Crystal record: YIn3Al2N6 (Cm)

YIn3Al2N6 was derived from YSc3Al2N6 (Cm; itself made from ScN by substitution) by replacing Sc by In.

How was it computed?
PBE: plane-wave DFT (VASP), gave the structure
PET-OMAD-S: machine-learned potential, relaxed for itself
r2SCAN: meta-GGA DFT (VASP), at the PBE geometry

Computing times, on virtual CPUs of a shared server
Method | k-points | One run
PBE (VASP) | 7×4×7 | 4.2 min on 2 CPUs
r2SCAN (VASP) | 7×4×7 | 3.9 min on 8 CPUs
PET-OMAD-S | n/a | under 1 s on 1 CPU
One run is the wall time to compute the 12-atom cell from scratch, at fixed geometry with those k-points, plus any analysis of its bands, orbitals and charges, which differs between methods.

The cell's proportions changed by 85% as it relaxed.

Where are the atoms?
The crystal is monoclinic (Cm). Its primitive cell in extended XYZ format, in Å:
12
Lattice="0 3.4231 0 9.7044 0 0.001 -2.4096 -1.7116 -5.1938" pbc="T T T"
N 7.792 1.712 -3.241
N 0.883 0 -1.77
N 2.892 1.712 -0.161
N 2.925 1.712 -3.342
N 5.666 0 -1.739
N 7.719 1.712 -0.128
Al 1.861 1.712 -1.777
Al 6.67 1.712 -1.701
In -0.562 0 -3.411
In 4.242 0 -0.048
In 4.241 0 -3.425
Y 9.111 0 -0.025

What is known of its stability?
At 0 K, PET-OMAD-S finds no imaginary vibration in a supercell of 24 atoms.

What does the calculation predict?
Band gap (eV): PBE gives 0.87, r2SCAN gives 1.24
Formation energy (eV/atom): PBE gives −0.595, PET-OMAD-S gives −0.706
Volume per atom (Å³): PBE gives 14.38, PET-OMAD-S gives 13.97
Bulk modulus (GPa): PET-OMAD-S gives 146
Harmonic-mean electron mass (m_e): PBE gives 0.161, r2SCAN gives 0.184
Harmonic-mean hole mass (m_e): r2SCAN gives 1.19

In PBE the gap is indirect; the valence edge is mainly N p; the conduction edge is mainly N s and In s.